Relaxed structures: GeBiSbSe4

Hydrostatic pressure was applied to GeBiSbSe4. The atoms and the lattice relaxed at each pressure.

GeBiSbSe4 (I-4m2), unstable to distortion according to a learned potential, relaxed in PBEsol (GPAW):
{"group": "I-4m2", "cell": {"a": 5.706, "c": 11.272}, "sites": [["Bi", "2b", 0, 0, 0.5], ["Ge", "2a", 0, 0, 0], ["Sb", "2d", 0, 0.5, 0.75], ["Se", "4e", 0, 0, 0.242], ["Se", "4f", 0, 0.5, 0.0021]]}

GeBiSbSe4 (I-4m2), at 2 GPa, relaxed in PBEsol (GPAW):
{"group": "I-4m2", "cell": {"a": 5.649, "c": 11.129}, "sites": [["Bi", "2b", 0, 0, 0.5], ["Ge", "2a", 0, 0, 0], ["Sb", "2d", 0, 0.5, 0.75], ["Se", "4e", 0, 0, 0.2413], ["Se", "4f", 0, 0.5, 0.0051]]}

GeBiSbSe4 (I-4m2), at 4 GPa, relaxed in PBEsol (GPAW):
{"group": "I-4m2", "cell": {"a": 5.6, "c": 11.006}, "sites": [["Bi", "2b", 0, 0, 0.5], ["Ge", "2a", 0, 0, 0], ["Sb", "2d", 0, 0.5, 0.75], ["Se", "4e", 0, 0, 0.2409], ["Se", "4f", 0, 0.5, 0.0079]]}

GeBiSbSe4 (I-4m2), at 8 GPa, relaxed in PBEsol (GPAW):
{"group": "I-4m2", "cell": {"a": 5.516, "c": 10.789}, "sites": [["Bi", "2b", 0, 0, 0.5], ["Ge", "2a", 0, 0, 0], ["Sb", "2d", 0, 0.5, 0.75], ["Se", "4e", 0, 0, 0.2401], ["Se", "4f", 0, 0.5, 0.0132]]}
